Relaxed structures: BaCa2Mg

Films of BaCa2Mg with (110) faces were cut to different thicknesses. Each has the bulk's composition, and bare surfaces. Indices refer to the conventional cell of the ordered crystal (P4mm). The in-plane lattice was held at the bulk's, and all atoms relaxed.

BaCa2Mg (P4mm), relaxed in PBEsol:
{"group": "P4mm", "cell": {"a": 4.104, "c": 9.48}, "sites": [["Ba", "1a", 0, 0, 0.0042], ["Ca", "1a", 0, 0, 0.428], ["Ca", "1b", 0.5, 0.5, 0.6879], ["Mg", "1b", 0.5, 0.5, 0.2464]]}

The (110) surface of BaCa2Mg (P4mm), 5.8 Å film, relaxed in r2SCAN:
8
Lattice="9.8079 0 0 0 5.8957 0 0 0 15.9025" pbc="T T F"
Ba 0.001 2.948 6.291
Ca 5.546 2.948 6.486
Ca 3.056 0 6.681
Mg 7.42 0 6.815
Mg 7.42 2.948 9.087
Ca 3.056 2.948 9.221
Ca 5.546 0 9.417
Ba 0.001 0 9.612

The (110) surface of BaCa2Mg (P4mm), 5.8 Å film, relaxed in PBEsol:
8
Lattice="9.4776 0 0 0 5.8054 0 0 0 15.9025" pbc="T T F"
Ba 0.022 2.903 6.321
Ca 5.343 2.903 6.493
Ca 2.926 0 6.691
Mg 7.192 0 6.826
Mg 7.192 2.903 9.077
Ca 2.926 2.903 9.211
Ca 5.343 0 9.409
Ba 0.022 0 9.582

The (110) surface of BaCa2Mg (P4mm), 8.7 Å film, relaxed in r2SCAN:
12
Lattice="9.8079 0 0 0 5.8957 0 0 0 18.805" pbc="T T F"
Ba 9.75 2.948 6.191
Mg 7.349 0 6.609
Ca 3.111 0 6.666
Ca 5.585 2.948 6.721
Ca 5.634 0 9.403
Ba 9.773 0 9.403
Ca 2.894 2.948 9.403
Mg 7.6 2.948 9.403
Ca 3.111 0 12.139
Ca 5.585 2.948 12.084
Mg 7.349 0 12.196
Ba 9.75 2.948 12.614

The (110) surface of BaCa2Mg (P4mm), 8.7 Å film, relaxed in PBEsol:
12
Lattice="9.4776 0 0 0 5.8054 0 0 0 18.805" pbc="T T F"
Ba 9.439 2.903 6.256
Mg 7.139 0 6.65
Ca 2.968 0 6.681
Ca 5.376 2.903 6.738
Ba 0.002 0 9.403
Ca 5.421 0 9.403
Ca 2.777 2.903 9.403
Mg 7.361 2.903 9.403
Ca 2.968 0 12.124
Ca 5.376 2.903 12.067
Mg 7.139 0 12.155
Ba 9.439 2.903 12.549

The (110) surface of BaCa2Mg (P4mm), 11.6 Å film, relaxed in r2SCAN:
16
Lattice="9.8079 0 0 0 5.8957 0 0 0 21.7075" pbc="T T F"
Ba 9.758 2.948 6.172
Ca 5.551 2.948 6.526
Mg 7.284 0 6.635
Ca 3.15 0 6.722
Mg 7.474 2.948 9.162
Ba 9.73 0 9.361
Ca 3.024 2.948 9.392
Ca 5.69 0 9.528
Ca 5.69 2.948 12.18
Ca 3.024 0 12.315
Ba 9.73 2.948 12.346
Mg 7.474 0 12.546
Ca 3.15 2.948 14.986
Mg 7.284 2.948 15.072
Ca 5.551 0 15.181
Ba 9.758 0 15.536

The (110) surface of BaCa2Mg (P4mm), 11.6 Å film, relaxed in PBEsol:
16
Lattice="9.4776 0 0 0 5.8054 0 0 0 21.7075" pbc="T T F"
Ba 9.456 2.903 6.27
Ca 5.351 2.903 6.574
Ca 3 0 6.748
Mg 7.083 0 6.698
Mg 7.244 2.903 9.206
Ba 9.43 0 9.397
Ca 2.892 2.903 9.396
Ca 5.463 0 9.53
Ca 5.463 2.903 12.177
Ca 2.892 0 12.312
Ba 9.43 2.903 12.311
Mg 7.244 0 12.501
Ca 3 2.903 14.959
Mg 7.083 2.903 15.009
Ca 5.351 0 15.133
Ba 9.456 0 15.437
